Relaxed structures: Co3Cu4

The amount of Ni in Co3Cu4 was varied, by putting it in place of one Cu atom (next to 6 Co and 6 Cu) in cells of 28 and 7 atoms. In each cell the atoms and the lattice relaxed.

Ni substituting for Cu (next to 6 Co and 6 Cu) in Co3Cu4 (R-3m), 6.25% Ni, spin-polarized, relaxed in r2SCAN:
{"group": "R3m", "cell": {"a": 4.957, "c": 44.218}, "sites": [["Co", "3a", 0, 0, 0.0713], ["Co", "3a", 0, 0, 0.5], ["Co", "3a", 0, 0, 0.9286], ["Co", "9b", 0.0001, 0.5001, 0.9286], ["Co", "9b", 0.0018, 0.5009, 0.4994], ["Co", "9b", 0.1674, 0.3348, 0.4053], ["Cu", "3a", 0, 0, 0.214], ["Cu", "3a", 0, 0, 0.3575], ["Cu", "3a", 0, 0, 0.6429], ["Cu", "9b", 0, 0.5, 0.643], ["Cu", "9b", 0.0003, 0.5002, 0.3574], ["Cu", "9b", 0.1667, 0.3334, 0.119], ["Cu", "9b", 0.1668, 0.3336, 0.5475], ["Ni", "3a", 0, 0, 0.7855]]}

Ni substituting for Cu (next to 6 Co and 6 Cu) in Co3Cu4 (R-3m), 6.25% Ni, spin-polarized, relaxed in PBEsol:
{"group": "R3m", "cell": {"a": 4.933, "c": 43.408}, "sites": [["Co", "3a", 0, 0, 0.0714], ["Co", "3a", 0, 0, 0.5], ["Co", "3a", 0, 0, 0.9283], ["Co", "9b", 0, 0.5, 0.9284], ["Co", "9b", 0.0015, 0.5007, 0.4994], ["Co", "9b", 0.1676, 0.3352, 0.4055], ["Cu", "3a", 0, 0, 0.214], ["Cu", "3a", 0, 0, 0.3577], ["Cu", "3a", 0, 0, 0.6426], ["Cu", "9b", 0, 0.5, 0.6427], ["Cu", "9b", 0.0003, 0.5001, 0.3576], ["Cu", "9b", 0.1667, 0.3333, 0.1191], ["Cu", "9b", 0.1668, 0.3336, 0.5474], ["Ni", "3a", 0, 0, 0.7858]]}

Ni substituting for Cu (next to 6 Co and 6 Cu) in Co3Cu4 (R-3m), 25% Ni, spin-polarized, relaxed in r2SCAN:
7
Lattice="1.2381 2.1444 0 -1.2381 2.1444 0 0 -1.4296 14.5961" pbc="T T T"
Cu 0 1.43 1.08
Co 0 0 3.187
Ni 0 2.859 5.205
Co 0 1.43 7.233
Cu 0 0 9.35
Co 0 2.859 11.462
Cu 0 1.43 13.57

Ni substituting for Cu (next to 6 Co and 6 Cu) in Co3Cu4 (R-3m), 25% Ni, spin-polarized, relaxed in PBEsol:
7
Lattice="1.2316 2.1332 0 -1.2316 2.1332 0 0 -1.4221 14.3648" pbc="T T T"
Cu 0 1.422 1.068
Co 0 0 3.146
Ni 0 2.844 5.133
Co 0 1.422 7.119
Cu 0 0 9.202
Co 0 2.844 11.271
Cu 0 1.422 13.338
